Relaxed structures: TaB

In TaB, a fraction x of the Ta atoms was replaced by Nb. Every composition used one cell of 8 atoms with 4 of these sites, and the atoms and the lattice relaxed.

TaB (Fm-3m), relaxed in MS-PBEl (VASP):
{"group": "Fm-3m", "cell": {"a": 4.577}, "sites": [["B", "4b", 0, 0, 0.5], ["Ta", "4a", 0, 0, 0]]}

Ta3NbB4 (Pm-3m), relaxed in PBEsol (VASP):
{"group": "Pm-3m", "cell": {"a": 4.566}, "sites": [["B", "1b", 0.5, 0.5, 0.5], ["B", "3d", 0, 0, 0.5], ["Nb", "1a", 0, 0, 0], ["Ta", "3c", 0, 0.5, 0.5]]}

Ta3NbB4 (Pm-3m), relaxed in MS-PBEl (VASP):
{"group": "Pm-3m", "cell": {"a": 4.583}, "sites": [["B", "1b", 0.5, 0.5, 0.5], ["B", "3d", 0, 0, 0.5], ["Nb", "1a", 0, 0, 0], ["Ta", "3c", 0, 0.5, 0.5]]}

Ta3NbB4 (Pm-3m), relaxed in HSE06 (our DFT code):
{"group": "Pm-3m", "cell": {"a": 4.58}, "sites": [["B", "1b", 0.5, 0.5, 0.5], ["B", "3d", 0, 0, 0.5], ["Nb", "1a", 0, 0, 0], ["Ta", "3c", 0, 0.5, 0.5]]}

TaNbB2 (P4/mmm), relaxed in r2SCAN (our DFT code):
{"group": "P4/mmm", "cell": {"a": 3.25, "c": 4.596}, "sites": [["B", "1b", 0, 0, 0.5], ["B", "1c", 0.5, 0.5, 0], ["Nb", "1a", 0, 0, 0], ["Ta", "1d", 0.5, 0.5, 0.5]]}

TaNbB2 (P4/mmm), relaxed in PBEsol (VASP):
{"group": "P4/mmm", "cell": {"a": 3.23, "c": 4.569}, "sites": [["B", "1b", 0, 0, 0.5], ["B", "1c", 0.5, 0.5, 0], ["Nb", "1a", 0, 0, 0], ["Ta", "1d", 0.5, 0.5, 0.5]]}

TaNbB2 (P4/mmm), relaxed in MS-PBEl (VASP):
{"group": "P4/mmm", "cell": {"a": 3.245, "c": 4.589}, "sites": [["B", "1b", 0, 0, 0.5], ["B", "1c", 0.5, 0.5, 0], ["Nb", "1a", 0, 0, 0], ["Ta", "1d", 0.5, 0.5, 0.5]]}

TaNbB2 (P4/mmm), relaxed in HSE06 (our DFT code):
{"group": "P4/mmm", "cell": {"a": 3.239, "c": 4.583}, "sites": [["B", "1b", 0, 0, 0.5], ["B", "1c", 0.5, 0.5, 0], ["Nb", "1a", 0, 0, 0], ["Ta", "1d", 0.5, 0.5, 0.5]]}

TaNb3B4 (Pm-3m), relaxed in PBEsol (VASP):
{"group": "Pm-3m", "cell": {"a": 4.572}, "sites": [["B", "1a", 0, 0, 0], ["B", "3c", 0, 0.5, 0.5], ["Nb", "3d", 0, 0, 0.5], ["Ta", "1b", 0.5, 0.5, 0.5]]}

TaNb3B4 (Pm-3m), relaxed in MS-PBEl (VASP):
{"group": "Pm-3m", "cell": {"a": 4.595}, "sites": [["B", "1a", 0, 0, 0], ["B", "3c", 0, 0.5, 0.5], ["Nb", "3d", 0, 0, 0.5], ["Ta", "1b", 0.5, 0.5, 0.5]]}

TaNb3B4 (Pm-3m), relaxed in HSE06 (our DFT code):
{"group": "Pm-3m", "cell": {"a": 4.584}, "sites": [["B", "1a", 0, 0, 0], ["B", "3c", 0, 0.5, 0.5], ["Nb", "3d", 0, 0, 0.5], ["Ta", "1b", 0.5, 0.5, 0.5]]}

NbB (Fm-3m), relaxed in r2SCAN (our DFT code):
{"group": "Fm-3m", "cell": {"a": 4.609}, "sites": [["B", "4b", 0, 0, 0.5], ["Nb", "4a", 0, 0, 0]]}

NbB (Fm-3m), relaxed in PBEsol (VASP):
{"group": "Fm-3m", "cell": {"a": 4.575}, "sites": [["B", "4b", 0, 0, 0.5], ["Nb", "4a", 0, 0, 0]]}

NbB (Fm-3m), relaxed in MS-PBEl (VASP):
{"group": "Fm-3m", "cell": {"a": 4.602}, "sites": [["B", "4b", 0, 0, 0.5], ["Nb", "4a", 0, 0, 0]]}

NbB (Fm-3m), relaxed in HSE06 (our DFT code):
{"group": "Fm-3m", "cell": {"a": 4.587}, "sites": [["B", "4b", 0, 0, 0.5], ["Nb", "4a", 0, 0, 0]]}
